Computed properties of MnCdCl2 (C2/m)

MnCdCl2 was built from MnHgCl2 (C2/m) by replacing Hg by Cd.

PBEsol: plane-wave DFT (our DFT code), gave the structure
r2SCAN: meta-GGA DFT (our DFT code), relaxed for itself
HISS: hybrid DFT (our DFT code), relaxed for itself

Computing times, on virtual CPUs of a shared AMD EPYC server
Method | k-points | One run
PBEsol (our DFT code) | 7×4×7 | 79 s on 1 CPU
r2SCAN (our DFT code) | 7×4×7 | 36 s on 2 CPUs
HISS (our DFT code) | 4×3×4 | 61 s on 2 CPUs
HSE06 (our DFT code) | 4×3×4 | 35 s on 4 CPUs
PBEsol+DMFT (w2dynamics) | 12×12×12 | not given
One run is the wall time to compute the 8-atom cell from scratch, at fixed geometry with those k-points, plus any analysis of its bands, orbitals and charges, which differs between methods. Semilocal runs correct the energies, forces and stresses of HISS (our DFT code) and HSE06 (our DFT code) for a coarse k-mesh, and a single run's time leaves them out. DMFT's k-points and times are for primitive cells, which can have fewer atoms, and one run covers its bands and all the iterations of its loop.

PBEsol often misses the gap of magnetic compounds like this one. The formation energy's elemental references include antiferromagnetic fcc Mn. HISS is a doubly range-separated hybrid on PBE, with exact exchange only at middle range. Bulk MnCdCl2 was computed with one antiparallel order, which can lower its symmetry. At its relaxed geometry under PBEsol, the parallel order ends about 20 meV per magnetic atom higher, and no other order was tried.

The crystal is monoclinic (C2/m). Its 8-atom cell in fractional coordinates:
a, b, c = 3.515, 5.989, 9.515 Å; α, β, γ = 95.64°, 100.64°, 90°
Cl 0.3281 0.1095 0.6561
Cl 0.1719 0.3905 0.3439
Cl 0.8281 0.6095 0.6561
Cl 0.6719 0.8905 0.3439
Mn 0.75 0.25 0.5
Mn 0.25 0.75 0.5
Cd 0 0 0
Cd 0.5 0.5 0

Formation energy (eV/atom): PBEsol gives −0.618, r2SCAN gives −1.046
Volume per atom (Å³): PBEsol gives 24.48, r2SCAN gives 27.26, HISS gives 30.14
Bulk modulus (GPa): PBEsol gives 13, r2SCAN gives 11
Shear modulus (GPa): PBEsol gives 6, r2SCAN gives 6

It has no band gap in PBEsol. Local-orbital WC in the program SIESTA disagrees on the volume per atom, giving 21.53 Å³. The machine-learned potential SevenNet-0 has no result, as it relaxes the crystal to another structure. Dynamical mean-field theory (PBEsol+DMFT in w2dynamics; U = 6.8 eV and J = 0.76 eV on Mn d; a static U of 4 eV on Cl p) describes the paramagnet at 600 K. Such results depend on U and J, and some true Mott insulators stay metals. The paramagnet is a semimetal, or has a gap too narrow to survive at this temperature. It has unscreened d moments of up to 4.8 μB.

At 0 K, PBEsol finds a vibration that is very soft or unstable, though SOGGA in the program VASP finds no imaginary vibration at the zone centre.